Ca2MgH4As2O10 (P-1)

Ca2MgH4As2O10 was derived from Ca2MgH4P2O10 (P-1) by replacing P by As.

How was it computed?
The geometry is from PBEsol (VASP, 520 eV cutoff) under symmetry constraints. Single-point runs followed with the hybrid HSE06@PBE (GPAW). Values from the machine-learned potential MACE-MPA-0 follow a separate relaxation.

Computing times, on virtual CPUs of a shared server
Method | k-points | One run
PBEsol (VASP) | 4×4×3 | not given
r2SCAN (VASP) | 4×4×3 | not given
HSE06@PBE (GPAW) | 2×2×2 | 3.1 min on 4 CPUs
MACE-MPA-0 | n/a | 1.1 s on 1 CPU
One run is the wall time to compute the 19-atom cell from scratch, at fixed geometry with those k-points, plus any analysis of its bands, orbitals and charges, which differs between methods.

Where are the atoms?
The crystal is triclinic (P-1). Its primitive cell in extended XYZ format, in Å:
19
Lattice="-5.5647 0.0445 -0.0213 1.9225 -5.5669 -0.0457 0.8592 2.5918 6.4405" pbc="T T T"
H -2.494 -3.268 3.793
H -0.289 0.337 2.581
H 0.469 0.894 4.437
H -3.252 -3.825 1.936
O -4.436 1.685 4.655
O -1.739 -1.166 0.269
O -1.044 -1.765 6.105
O -4.404 -1.539 0.796
O 1.621 -1.392 5.577
O -2.936 0.165 2.546
O 0.153 -3.095 3.827
O -2.406 -2.616 2.408
O -0.377 -0.314 3.966
O 1.653 -4.616 1.719
Mg 0 0 0
As 0.11 -1.727 4.819
As -2.893 -1.203 1.555
Ca -0.37 -3.343 1.472
Ca -2.413 0.412 4.902

What does the calculation predict?
Method | Band gap (eV) | Formation energy (eV/atom) | Volume per atom (Å³) | Bulk modulus (GPa)
PBEsol | 3.93 | −1.952 | 10.43 | n/a
HSE06@PBE | 5.96 | n/a | n/a | n/a
MACE-MPA-0 | n/a | −2.016 | 10.98 | 76

In PBEsol the gap is indirect; the valence edge is mainly O p; the conduction edge is mainly O p, O s and As s.

What is known of its stability?
At 0 K, MACE-MPA-0 finds no imaginary vibration in a supercell of 76 atoms.